PbSnMoO6 (P312)

PbSnMoO6 was built from CaSnMoO6 (P312; itself made from PbAs2O6 by substitution) by replacing Ca by Pb.

VASP relaxed the cell in PBEsol, with PBE PAW potentials (O, Mo_sv, Sn_d, Pb_d), a 520 eV cutoff, Gaussian smearing of 0.02 eV. That geometry also served for G0W0@PBE (VASP). A copy was also relaxed with the machine-learned potential SevenNet-0 and r2SCAN (VASP).

Computing times, on virtual CPUs of a shared server
Method | k-points | One run
PBEsol (VASP) | 6×6×5 | not given
r2SCAN (VASP) | 6×6×5 | not given
HSE06@PBE (GPAW) | 3×3×3 | 2.9 min on 2 CPUs
G0W0@PBE (VASP) | 3×3×2 | not given
SevenNet-0 | n/a | under 1 s on 1 CPU
One run is the wall time to compute the 9-atom cell from scratch, at fixed geometry with those k-points, plus any analysis of its bands, orbitals and charges, which differs between methods.

The G0W0@PBE gap is rough, as its k-mesh is coarse. Spin-orbit coupling is left out of the properties listed below, though the crystal holds Pb.

{"space_group": "P312 (No. 149)", "abc_angstrom": [5.361, 5.361, 5.174], "angles": [90, 90, 120], "sites": [["O", "6l", 0.3529, 0.0602, 0.2878], ["Pb", "1c", 0.3333, 0.6667, 0], ["Mo", "1f", 0.6667, 0.3333, 0.5], ["Sn", "1b", 0, 0, 0.5]]}

Sn has 6 O at 2.07 Å; Mo has 6 O at 1.93 Å; Pb has 6 O at 2.54 Å.

Property | Method and value
Band gap (eV) | PBEsol gives 0.75, G0W0@PBE gives 1.98, r2SCAN gives 1.08
Formation energy (eV/atom) | PBEsol gives −1.719, r2SCAN gives −1.855
Volume per atom (Å³) | PBEsol gives 14.31, SevenNet-0 gives 15.14, r2SCAN gives 14.28
Bulk modulus (GPa) | SevenNet-0 gives 77
Harmonic-mean hole mass (m_e) | r2SCAN gives 0.65
Highest TO phonon at Γ (cm⁻¹) | PBEsol gives 718, SevenNet-0 gives 695

In PBEsol the gap is direct; the valence edge is mainly O p and Pb s; the conduction edge is mainly Mo d.

At 0 K, PBEsol finds it unstable, with imaginary vibration at the zone centre (down to 54i cm⁻¹).